Mg3Au2Zn (P4/mmm)

The starting structure is a calculated one from the Alexandria database (agm003430846).

Method
r2SCAN: meta-GGA DFT (our DFT code), gave the structure
PBEsol: plane-wave DFT (our DFT code), relaxed for itself

Computing times, on virtual CPUs of a shared AMD EPYC server
Method | k-points | One run
r2SCAN (our DFT code) | 11×11×4 | 43 s on 1 CPU
PBEsol (our DFT code) | 11×11×4 | 22 s on 1 CPU
v2-sregTM (VASP) | 11×11×4 | not given
LAK (VASP) | 11×11×4 | not given
HSE06 (our DFT code) | 9×9×3 | 30 s on 4 CPUs
One run is the wall time to compute the 6-atom cell from scratch, at fixed geometry with those k-points, plus any analysis of its bands, orbitals and charges, which differs between methods.

The plasma energy is the unscreened one, from the bands' slopes on the Fermi surface, which was sampled on a fine grid of its own, and not on the k-mesh. It is not the plasmon's energy, which is shifted by transitions between bands. Among metals that have been measured, Drude fits to optical data mostly come within 10% of such values for simple and noble metals. They are up to about 40% lower for transition metals and their compounds, and lower still for strongly correlated ones. The mean over directions is a root mean square. Spin-orbit coupling can matter with Au: in tests on metals with 5d elements, it lowered the plasma energy by 5% typically and 17% at most. The product ρλ of resistivity and mean free path follows from the Fermi surface alone, which was sampled on a fine grid of its own, and not on the k-mesh. It assumes one mean free path λ for all electrons, and gives neither ρ nor λ by itself. The smaller it is, the less resistivity a thin film's or wire's surfaces add. As a guide to real films it is rough: among metals that have been measured, fits to resistivity against thickness match it for some, and are larger for most, at times tenfold. The mean over directions is a harmonic one. Spin-orbit coupling can matter with Au: in tests on W and Pt, it raised ρλ by 10 to 25%. The k-mesh alone can make changes of about 3% in the density of states, so its trend here is hardly resolved.

Properties
Method | Formation energy (eV/atom) | Volume per atom (Å³) | Drude plasma energy (mean over directions), in eV | Resistivity times mean free path, ρλ (mean over directions), in 10⁻¹⁶ Ω m²
r2SCAN | −0.436 | 17.45 | 7.86 | 10.2
PBEsol | −0.426 | 17.28 | 7.65 | 10.2

It has no band gap in r2SCAN. It has none in HSE06 either. BLYP in the program VASP disagrees on the volume per atom, giving 18.93 Å³.

Stability
At 0 K, PBEsol finds an imaginary vibration in a supercell of 192 atoms, which may only come from too few k-points, though PBEsol in the program VASP finds no imaginary vibration at the zone centre.

Structure
{"space_group": "P4/mmm (No. 123)", "abc_angstrom": [3.306, 3.306, 9.58], "angles": [90, 90, 90], "sites": [["Mg", "1a", 0, 0, 0], ["Mg", "2g", 0, 0, 0.3305], ["Zn", "1d", 0.5, 0.5, 0.5], ["Au", "2h", 0.5, 0.5, 0.1698]]}